Relaxed structures: WSiC2

Biaxial strain was applied to WSiC2 in the (001) plane. Positive strain is tensile. Indices refer to the conventional cell of the ordered crystal (I-42d). The atoms and the rest of the lattice relaxed, so that the only stress is the imposed one.

WSiC2 (I-42d), -2% biaxial strain in the (001) plane, relaxed in PBEsol:
{"group": "I-42d", "cell": {"a": 4.531, "c": 8.89}, "sites": [["C", "8d", 0.2224, 0.75, 0.125], ["Si", "4a", 0, 0, 0], ["W", "4b", 0, 0, 0.5]]}

WSiC2 (I-42d), -1% biaxial strain in the (001) plane, relaxed in PBEsol:
{"group": "I-42d", "cell": {"a": 4.577, "c": 8.778}, "sites": [["C", "8d", 0.2227, 0.75, 0.125], ["Si", "4a", 0, 0, 0], ["W", "4b", 0, 0, 0.5]]}

WSiC2 (I-42d), +1% biaxial strain in the (001) plane, relaxed in PBEsol:
{"group": "I-42d", "cell": {"a": 4.67, "c": 8.554}, "sites": [["C", "8d", 0.2235, 0.75, 0.125], ["Si", "4a", 0, 0, 0], ["W", "4b", 0, 0, 0.5]]}

WSiC2 (I-42d), +2% biaxial strain in the (001) plane, relaxed in PBEsol:
{"group": "I-42d", "cell": {"a": 4.716, "c": 8.44}, "sites": [["C", "8d", 0.2237, 0.75, 0.125], ["Si", "4a", 0, 0, 0], ["W", "4b", 0, 0, 0.5]]}

WSiC2 (I-42d), +2% biaxial strain in the (001) plane, other dimensions held, relaxed in PBEsol:
{"group": "I-42d", "cell": {"a": 4.716, "c": 8.665}, "sites": [["C", "8d", 0.2254, 0.75, 0.125], ["Si", "4a", 0, 0, 0], ["W", "4b", 0, 0, 0.5]]}
